Computed properties of CuPtAsI (P3m1)

CuPtAsI was built from PdPtAsI (P3m1; itself made from PdTe by substitution) by replacing Pd by Cu.

Method
Structure relaxed by PBE in the program GPAW. Relaxed separately: the machine-learned potential SevenNet-0 and PBEsol (VASP).

Computing times, on virtual CPUs of a shared server
Method | k-points | One run
PBE (GPAW) | 11×11×6 | 90 s on 4 CPUs
PBEsol (VASP) | 11×11×6 | not given
r2SCAN (GPAW) | 11×11×6 | 2.4 min on 4 CPUs
SevenNet-0 | n/a | under 1 s on 1 CPU
One run is the wall time to compute the 4-atom cell from scratch, at fixed geometry with those k-points, plus any analysis of its bands, orbitals and charges, which differs between methods.

A machine-learned potential finds that this structure, once disturbed, distorts and gains at least 96 meV per atom. The density of states is a broadened average over interpolated bands, and can be 20% or more from the value at the Fermi level itself. The formation energy's elemental references include the I2 molecule. The Fermi velocity is from interpolated bands, which at times puts it 10 to 20% too low.

Structure
The crystal is trigonal (P3m1). Its primitive cell in JSON:
{"lattice_angstrom": [[3.9003, 0.0, 0.0], [-1.9502, 3.3778, 0.0], [0.0, 0.0, 6.7434]], "species": ["As", "Cu", "I", "Pt"], "fractional": [[0.6667, 0.3333, 0.7395], [0.0, 0.0, 0.9748], [0.3333, 0.6667, 0.1992], [0.0, 0.0, 0.5865]]}

Properties
Formation energy (eV/atom): PBE gives 0.016, SevenNet-0 gives −0.112, PBEsol gives −0.009
Volume per atom (Å³): PBE gives 22.21, SevenNet-0 gives 20.91, PBEsol gives 20.38
Density of states at E_F (states/eV per atom): PBE gives 0.59, PBEsol gives 0.52
Mean Fermi velocity (10⁵ m/s): PBE gives 3.6, PBEsol gives 4.5

It has no band gap in PBE.

Stability
At 0 K, SevenNet-0 finds a vibration that is very soft or unstable.